Zn2Sn2PBi3 (C2)

This crystal was built from Zn2Sn2PSb3 (C2) by replacing Sb by Bi.

How was it computed?
We optimised the atoms and lattice with plane-wave PBEsol in VASP, keeping the symmetry. We then ran r2SCAN (GPAW) on the result. For comparison we relaxed it with the machine-learned potential PET-OMAD-S.

Computing times, on virtual CPUs of a shared Intel Xeon server
Method | k-points | One run
PBEsol (VASP) | 6×6×6 | not given
r2SCAN (GPAW) | 6×6×6 | 7.7 min on 8 CPUs
HSE06 (VASP) | 6×6×6 | not given
PET-OMAD-S | n/a | under 1 s on 1 CPU
One run is the wall time to compute the 8-atom cell from scratch, at fixed geometry with those k-points, plus any analysis of its bands, orbitals and charges, which differs between methods. HSE06 (VASP) takes its exact exchange from every second k-point along each axis.

The formation energy's elemental references include orthorhombic P. The density of states is a broadened average over interpolated bands, and can be 20% or more from the value at the Fermi level itself.

What does the calculation predict?
Property | Method and value
Formation energy (eV/atom) | PBEsol gives 0.057, PET-OMAD-S gives 0.049
Volume per atom (Å³) | PBEsol gives 30.63, PET-OMAD-S gives 30.44
Bulk modulus (GPa) | PET-OMAD-S gives 44
Density of states within 0.4 eV of E_F (states/eV per atom) | PBEsol gives 0.12, r2SCAN gives 0.07

It has no band gap in PBEsol.

What is known of its stability?
At 0 K, PET-OMAD-S finds no imaginary vibration in a supercell of 64 atoms. In PBEsol it is unstable against its elements.

Where are the atoms?
The crystal is monoclinic (C2). Its primitive cell in POSCAR format:
Zn2Sn2PBi3
1.0
6.9664 -3.1444 0.0473
6.9664 3.1444 0.0473
-2.7161 0 5.5748
P Zn Sn Bi
1 2 2 3
Direct
0.7782 0.2218 0.5
0.1031 0.1141 0.8173
0.8859 0.8969 0.1827
0.6664 0.5781 0.384
0.4219 0.3336 0.616
0.2455 0.7545 0
0.5286 0.9673 0.7936
0.0327 0.4714 0.2064